Crystal record: Ba3Mn2O5 (Immm)

The starting structure is that of Sr3Fe2O5 (Immm), with Fe replaced by Mn, and Sr replaced by Ba.

VASP relaxed the atoms and the lattice in PBE+U, with PBE PAW potentials (O, Mn_pv, Ba_sv_GW), a 520 eV cutoff, Gaussian smearing of 0.05 eV, U = 3.9 eV on Mn d and 6×6×6 k-points along the computed cell's own vectors. r2SCAN was run once at that geometry, with no U, from the same starting spins. The spins are collinear and spin–orbit coupling is left out, so no moment has an orbital part. An atom's moment is the part within a sphere round it, so the atoms' moments needn't add up to the cell's. In a test, such moments on V to Ni lay typically 0.2 to 0.4 μB from measured ordered moments. In a test, a search of spin orders like the one below ended with antiparallel spins for three in four known antiferromagnets, and with parallel ones for seven in eight ferromagnets.

Computing times, on virtual CPUs of a shared server
Method | k-points | Work | Runs | Total CPU time
PBE+U (VASP) | 6×6×6 | 1 cell of 10 atoms, relaxed | 8 | 5.8 h
r2SCAN (VASP) | 6×6×6 | 1 cell of 10 atoms, fixed geometry | 1 | 1.9 h
A total includes any relaxation, mostly from another method's geometry, and further runs for band edges, spin states, other properties or references, whose cells and meshes can differ.

In a metal, r2SCAN tends to overstate moments. The PBE+U formation energy is against the pure elements, each relaxed by the same method but with no U on Mn. It includes the fitted corrections of Wang et al. (2021) that the Materials Project uses: −0.687 eV for each O and −1.668 eV for each Mn. In a test on known compounds, such values lay typically 0.05 eV per atom from measured enthalpies, and over 0.18 in one case of ten. It doesn't show whether the crystal is stable against other compounds.

The crystal is orthorhombic (Immm). Its 10-atom cell in fractional coordinates:
a, b, c = 3.796, 4.201, 11.35 Å; α, β, γ = 100.67°, 99.63°, 90°
O 0.8105 0.8105 0.6211
O 0.1895 0.1895 0.3789
O 0.905 0.405 0.8101
O 0.095 0.595 0.1899
O 0 0 0
Mn 0.9049 0.9049 0.8098
Mn 0.0951 0.0951 0.1902
Ba 0.6872 0.6872 0.3743
Ba 0.3128 0.3128 0.6257
Ba 0.5 0.5 0

Spin moments in μB, in the same order of atoms:
PBE+U: 0.01 0.01 0.00 0.00 −0.02 4.33 4.33 0.00 0.00 0.00
r2SCAN: −0.01 −0.01 0.00 0.00 0.02 3.80 3.80 0.00 0.00 −0.01

Net spin moment of the 10-atom cell: PBE+U gives 9.06 μB, r2SCAN gives 7.70 μB
Formation energy: PBE+U gives −2.457 eV/atom
Volume: PBE+U gives 17.53 Å³ per atom

In PBE+U the state given has parallel spins, and no gap or one of under 0.1 eV. Its spins started with sizes of 5 μB on Mn. The crystal was first relaxed from a start with parallel spins, and two other patterns of signs were then tried at that geometry. The first state is the one given. The nearest other had antiparallel spins that cancel, and lay within 1 meV per atom of Mn of it, above or below. So small a difference leaves the true order open. The relaxation kept the symmetry of the atoms and their starting spins. Any distortions of under 0.02 Å were then averaged out. r2SCAN reached another spin state than PBE+U did.